Relaxed structures: TaAsCl

In TaAsCl, one Cl atom in 8 was replaced by S, Se or Te. All runs used one cell of 24 atoms, in which the atoms and the lattice relaxed.

S substituting for Cl in TaAsCl (P-6m2), 1 in 8, relaxed in PBE+D3(BJ) (VASP):
{"group": "P3m1", "cell": {"a": 6.211, "c": 13.838}, "sites": [["As", "1b", "1/3", "2/3", 0.1491], ["As", "1b", "1/3", "2/3", 0.859], ["As", "3d", 0.3187, 0.1594, 0.8534], ["As", "3d", 0.3486, 0.1743, 0.1451], ["Cl", "1a", 0, 0, 0.6263], ["Cl", "3d", 0.5003, 0.0006, 0.3706], ["Cl", "3d", 0.5009, 0.0017, 0.6283], ["S", "1a", 0, 0, 0.3788], ["Ta", "1c", "2/3", "1/3", 0.4992], ["Ta", "1c", "2/3", "1/3", 0.9917], ["Ta", "3d", 0.1662, 0.3323, 0.0033], ["Ta", "3d", 0.1669, 0.3337, 0.4978]]}

Se substituting for Cl in TaAsCl (P-6m2), 1 in 8, relaxed in PBE+D3(BJ) (VASP):
{"group": "P3m1", "cell": {"a": 6.233, "c": 13.795}, "sites": [["As", "1b", "1/3", "2/3", 0.1503], ["As", "1b", "1/3", "2/3", 0.8601], ["As", "3d", 0.3161, 0.158, 0.8536], ["As", "3d", 0.3528, 0.1764, 0.145], ["Cl", "1a", 0, 0, 0.6275], ["Cl", "3d", 0.5002, 0.0004, 0.3728], ["Cl", "3d", 0.5008, 0.0017, 0.6287], ["Se", "1a", 0, 0, 0.3638], ["Ta", "1c", "2/3", "1/3", 0.5005], ["Ta", "1c", "2/3", "1/3", 0.9901], ["Ta", "3d", 0.1649, 0.3297, 0.4982], ["Ta", "3d", 0.166, 0.3321, 0.0044]]}

Te substituting for Cl in TaAsCl (P-6m2), 1 in 8, relaxed in PBE+D3(BJ) (VASP):
{"group": "P3m1", "cell": {"a": 6.29, "c": 13.757}, "sites": [["As", "1b", "1/3", "2/3", 0.152], ["As", "1b", "1/3", "2/3", 0.8627], ["As", "3d", 0.311, 0.1555, 0.8538], ["As", "3d", 0.3632, 0.1816, 0.1436], ["Cl", "1a", 0, 0, 0.6344], ["Cl", "3d", 0.0016, 0.5008, 0.3797], ["Cl", "3d", 0.5001, 0.0002, 0.6265], ["Ta", "1c", "2/3", "1/3", 0.5027], ["Ta", "1c", "2/3", "1/3", 0.9851], ["Ta", "3d", 0.1541, 0.3082, 0.4985], ["Ta", "3d", 0.1653, 0.3307, 0.0063], ["Te", "1a", 0, 0, 0.3381]]}
